Relaxed structures: Si2CGe

The amount of B in Si2CGe was varied, by putting it in place of one C atom in cells of 32 and 16 atoms. In each cell the atoms and the lattice relaxed.

B substituting for C in Si2CGe (P-4m2), 12.5% B, relaxed in r2SCAN (VASP):
{"group": "I-42m", "cell": {"a": 9.733, "c": 10.266}, "sites": [["B", "2a", 0, 0, 0], ["C", "2b", 0, 0, 0.5], ["C", "4c", 0, 0.5, 0], ["C", "8i", 0.2464, 0.2464, 0.5008], ["Ge", "16j", 0.0012, 0.2513, 0.2502], ["Si", "8i", 0.1234, 0.1234, 0.6002], ["Si", "8i", 0.1295, 0.1295, 0.1002], ["Si", "16j", 0.1243, 0.3751, 0.4018]]}

B substituting for C in Si2CGe (P-4m2), 12.5% B, relaxed in PBEsol (VASP):
{"group": "I-42m", "cell": {"a": 9.661, "c": 10.326}, "sites": [["B", "2a", 0, 0, 0], ["C", "2b", 0, 0, 0.5], ["C", "4c", 0, 0.5, 0], ["C", "8i", 0.2463, 0.2463, 0.5007], ["Ge", "16j", 0.0013, 0.2516, 0.2502], ["Si", "8i", 0.1234, 0.1234, 0.5983], ["Si", "8i", 0.1296, 0.1296, 0.0982], ["Si", "16j", 0.1244, 0.3752, 0.404]]}

B substituting for C in Si2CGe (P-4m2), 25% B, relaxed in r2SCAN (VASP):
{"group": "I-4m2", "cell": {"a": 6.857, "c": 10.426}, "sites": [["B", "2a", 0, 0, 0], ["C", "2b", 0, 0, 0.5], ["C", "4f", 0, 0.5, 0.0017], ["Ge", "8h", 0.245, 0.255, 0.75], ["Si", "8i", 0, 0.2499, 0.3992], ["Si", "8i", 0, 0.2542, 0.9036]]}

B substituting for C in Si2CGe (P-4m2), 25% B, relaxed in PBEsol (VASP):
{"group": "I-4m2", "cell": {"a": 6.821, "c": 10.459}, "sites": [["B", "2a", 0, 0, 0], ["C", "2b", 0, 0, 0.5], ["C", "4f", 0, 0.5, 0.0022], ["Ge", "8h", 0.2448, 0.2552, 0.75], ["Si", "8i", 0, 0.2496, 0.4007], ["Si", "8i", 0, 0.2546, 0.9052]]}
